Relaxed structures: WPBr

In WPBr, every W atom was replaced by Nb, Mo or Te. Each began in the structure of WPBr, and the atoms and the lattice relaxed within its symmetry.

MoPBr (P-6m2), unstable to distortion according to a learned potential, relaxed in PBE+D3(BJ) (GPAW):
{"group": "P-6m2", "cell": {"a": 3.189, "c": 12.158}, "sites": [["Br", "2i", "2/3", "1/3", 0.3455], ["Mo", "1b", 0, 0, 0.5], ["Mo", "1e", "2/3", "1/3", 0], ["P", "2g", 0, 0, 0.1314]]}
